Relaxed structures: AgS2

One point defect at a time was put into AgS2: S vacancy (site 2 of 2); Li interstitial; O interstitial. The perfect cell has 24 atoms. Its lattice was held, and the atoms relaxed.

AgS2 (P2/c), relaxed in r2SCAN+D3(BJ)-ATM:
{"group": "P2/c", "cell": {"a": 8.101, "b": 4.07, "c": 8.744, "beta": 121.73}, "sites": [["Ag", "2a", 0, 0, 0], ["Ag", "2f", 0.5, 0.4946, 0.25], ["S", "4g", 0.2096, 0.3558, 0.4518], ["S", "4g", 0.2839, 0.0849, 0.3009]]}

A neutral S vacancy (site 2 of 2) in AgS2 (P2/c), 24-atom cell, relaxed in r2SCAN:
23
Lattice="0 -8.2916 0 8.1243 0 -0.0074 3.5325 4.1458 7.4563" pbc="T T T"
Ag 0.013 -0.039 0.028
S 6.203 -5.537 0.326
S 6.154 -1.403 0.463
S 4.851 -4.493 1.433
Ag 2.842 -2.222 1.599
S 4.904 -0.361 1.681
Ag 2.931 -6.343 1.846
S 9.079 -4.595 2.18
S 9.079 -0.451 2.26
S 7.717 -5.584 3.354
S 7.737 -1.352 3.506
Ag 5.8 -4.09 3.656
S 3.836 -2.656 3.995
Ag 5.825 0.145 4.091
S 3.832 1.58 4.127
S 2.629 -3.753 5.221
S 2.509 0.521 5.255
Ag 8.773 -2.117 5.607
Ag 8.751 2.315 5.615
S 6.776 -3.807 5.899
S 5.658 1.084 6.792
S 5.494 -2.758 7.091
Ag 3.59 -0.019 7.392

A neutral S vacancy (site 2 of 2) in AgS2 (P2/c), 24-atom cell, relaxed in PBEsol:
23
Lattice="0 -7.9866 0 8.041 0 -0.0392 3.467 3.9933 7.3279" pbc="T T T"
Ag 0.031 -0.069 0.012
S 6.139 -5.409 0.306
S 6.1 -1.416 0.397
S 4.783 -4.3 1.386
Ag 2.805 -2.103 1.627
S 4.84 -0.346 1.612
Ag 2.913 -6.082 1.8
S 8.99 -4.383 2.126
S 8.981 -0.388 2.204
S 7.617 -5.439 3.269
S 7.632 -1.35 3.421
Ag 5.736 -3.94 3.58
S 3.808 -2.5 3.912
Ag 5.764 0.138 3.98
S 3.799 1.551 4.051
S 2.587 -3.649 5.11
S 2.465 0.436 5.142
Ag 8.662 -2.082 5.485
Ag 8.673 2.204 5.455
S 6.698 -3.718 5.795
S 5.46 1.226 6.728
S 5.405 -2.616 6.96
Ag 3.49 -0.01 7.29

A neutral S vacancy (site 2 of 2) in AgS2 (P2/c), 24-atom cell, relaxed in r2SCAN+D3(BJ)-ATM:
23
Lattice="0 -8.1401 0 8.1005 0 -0.0145 3.5156 4.0701 7.4315" pbc="T T T"
Ag 0.008 -0.036 0.018
S 6.193 -5.443 0.326
S 6.131 -1.39 0.459
S 4.839 -4.397 1.423
Ag 2.845 -2.16 1.578
S 4.902 -0.33 1.683
Ag 2.915 -6.229 1.839
S 9.052 -4.496 2.183
S 9.048 -0.434 2.237
S 7.69 -5.506 3.331
S 7.712 -1.351 3.476
Ag 5.782 -4.01 3.641
S 3.818 -2.586 3.983
Ag 5.81 0.144 4.099
S 3.807 1.565 4.116
S 2.613 -3.697 5.191
S 2.494 0.492 5.236
Ag 8.737 -2.064 5.59
Ag 8.661 2.217 5.618
S 6.75 -3.744 5.88
S 5.679 1.058 6.734
S 5.468 -2.683 7.057
Ag 3.593 -0.014 7.368

A neutral Li interstitial in AgS2 (P2/c), 24-atom cell, relaxed in r2SCAN:
25
Lattice="0 -8.2916 0 8.1243 0 -0.0074 3.5325 4.1458 7.4563" pbc="T T T"
Ag 8.113 -4.08 0.016
S 6.157 -5.524 0.296
S 6.206 -1.542 0.345
S 4.834 -4.501 1.494
S 4.973 -0.351 1.495
Li 6.976 -7.128 1.859
Ag 2.914 -6.263 1.862
Ag 2.914 -2.05 1.862
S 9.118 -4.501 2.223
S 8.98 -0.351 2.222
S 7.796 -5.524 3.421
S 7.747 -1.542 3.372
Ag 5.84 -4.08 3.701
Ag 5.743 -0.17 3.857
S 3.911 -2.63 4.073
S 3.886 1.42 4.077
S 2.625 -3.796 5.148
S 2.573 0.382 5.226
Ag 8.786 -2.135 5.553
Ag 8.699 2.011 5.62
S 6.787 -3.764 5.955
S 6.736 0.35 6.032
S 5.475 -2.725 7.104
S 5.45 1.516 7.108
Ag 3.618 3.976 7.323

A neutral Li interstitial in AgS2 (P2/c), 24-atom cell, relaxed in PBEsol:
25
Lattice="0 -7.9866 0 8.041 0 -0.0392 3.467 3.9933 7.3279" pbc="T T T"
Ag 8.036 -3.923 -0.019
S 6.083 -5.329 0.25
S 6.142 -1.536 0.33
S 4.756 -4.274 1.441
S 4.873 -0.326 1.454
Li 6.898 -6.897 1.803
Ag 2.877 -6.024 1.822
Ag 2.877 -2.006 1.822
S 9.039 -4.274 2.164
S 8.922 -0.326 2.151
S 7.653 -1.536 3.275
S 7.712 -5.329 3.356
Ag 5.759 -3.923 3.624
Ag 5.669 -0.169 3.77
S 3.845 -2.491 4.009
S 3.841 1.427 3.999
S 2.55 -3.702 5.059
S 2.523 0.335 5.121
Ag 8.659 -2.068 5.432
Ag 8.603 1.925 5.501
S 6.698 -3.658 5.851
S 6.671 0.292 5.913
S 5.38 -2.566 6.973
S 5.376 1.503 6.963
Ag 3.552 3.824 7.202

A neutral Li interstitial in AgS2 (P2/c), 24-atom cell, relaxed in r2SCAN+D3(BJ)-ATM:
25
Lattice="0 -8.1401 0 8.1005 0 -0.0145 3.5156 4.0701 7.4315" pbc="T T T"
Ag 8.094 -4.005 0.006
S 6.135 -5.43 0.289
S 6.184 -1.534 0.348
S 4.818 -4.399 1.482
S 4.949 -0.338 1.487
Li 6.954 -7.015 1.847
Ag 2.904 -6.153 1.854
Ag 2.904 -2.021 1.854
S 9.091 -4.399 2.212
S 8.96 -0.338 2.207
S 7.725 -1.534 3.346
S 7.774 -5.43 3.405
Ag 5.814 -4.005 3.688
Ag 5.724 -0.17 3.84
S 3.886 -2.567 4.066
S 3.875 1.419 4.065
S 2.605 -3.744 5.132
S 2.566 0.366 5.203
Ag 8.75 -2.089 5.529
Ag 8.674 1.981 5.596
S 6.757 -3.704 5.937
S 6.718 0.326 6.008
S 5.449 -2.651 7.075
S 5.437 1.503 7.073
Ag 3.599 3.9 7.3

A neutral O interstitial in AgS2 (P2/c), 24-atom cell, relaxed in r2SCAN:
25
Lattice="0 -8.2916 0 8.1243 0 -0.0074 3.5325 4.1458 7.4563" pbc="T T T"
S 6.111 -5.402 0.316
S 6.197 -1.524 0.326
O 6.619 -6.612 1.03
S 4.846 -0.501 1.443
S 4.771 -4.418 1.506
Ag 2.838 -6.188 1.814
Ag 2.859 -2.078 1.871
S 9.079 -4.391 2.211
S 9.039 -0.374 2.209
S 7.716 -1.461 3.312
S 7.82 -5.426 3.414
Ag 5.828 -4.036 3.716
Ag 5.804 -0.005 3.654
S 3.884 1.453 3.986
S 3.871 -2.612 4.121
S 2.584 -3.757 5.212
S 2.611 0.408 5.182
Ag 8.752 -2.06 5.514
Ag 8.77 2.067 5.553
S 6.769 0.409 5.875
S 6.757 -3.72 5.969
S 5.504 1.529 7.015
S 5.412 -2.661 7.066
Ag 3.524 4.114 7.431
Ag 3.531 0.136 7.453

A neutral O interstitial in AgS2 (P2/c), 24-atom cell, relaxed in PBEsol:
25
Lattice="0 -7.9866 0 8.041 0 -0.0392 3.467 3.9933 7.3279" pbc="T T T"
S 6.03 -5.194 0.256
S 6.137 -1.516 0.308
O 6.527 -6.392 1.016
S 4.677 -4.176 1.448
S 4.774 -0.458 1.404
Ag 2.827 -5.944 1.759
Ag 2.812 -1.992 1.84
S 8.994 -4.208 2.146
S 8.957 -0.324 2.166
S 7.623 -1.456 3.237
S 7.724 -5.289 3.324
Ag 5.753 -3.901 3.62
Ag 5.729 -0.013 3.589
S 3.843 1.456 3.906
S 3.823 -2.481 4.046
S 2.53 -3.663 5.118
S 2.555 0.367 5.068
Ag 8.641 -2.014 5.401
Ag 8.657 1.984 5.442
S 6.685 -3.641 5.845
S 6.685 0.366 5.781
S 5.338 -2.531 6.926
S 5.407 1.539 6.881
Ag 3.463 0.152 7.316
Ag 3.472 3.952 7.311

A neutral O interstitial in AgS2 (P2/c), 24-atom cell, relaxed in r2SCAN+D3(BJ)-ATM:
25
Lattice="0 -8.1401 0 8.1005 0 -0.0145 3.5156 4.0701 7.4315" pbc="T T T"
S 6.086 -5.297 0.307
S 6.175 -1.514 0.326
O 6.599 -6.498 1.032
S 4.827 -0.482 1.433
S 4.744 -4.316 1.493
Ag 2.833 -6.087 1.798
Ag 2.841 -2.037 1.871
S 9.051 -4.305 2.2
S 9.008 -0.347 2.201
S 7.692 -1.449 3.294
S 7.796 -5.352 3.393
Ag 5.785 -0.001 3.639
Ag 5.807 -3.969 3.696
S 3.872 1.452 3.974
S 3.856 -2.549 4.112
S 2.575 -3.705 5.191
S 2.605 0.39 5.158
Ag 8.724 -2.02 5.495
Ag 8.738 2.028 5.533
S 6.735 -3.668 5.943
S 6.74 0.388 5.858
S 5.393 -2.597 7.029
S 5.483 1.523 6.987
Ag 3.516 0.14 7.427
Ag 3.516 4.027 7.402
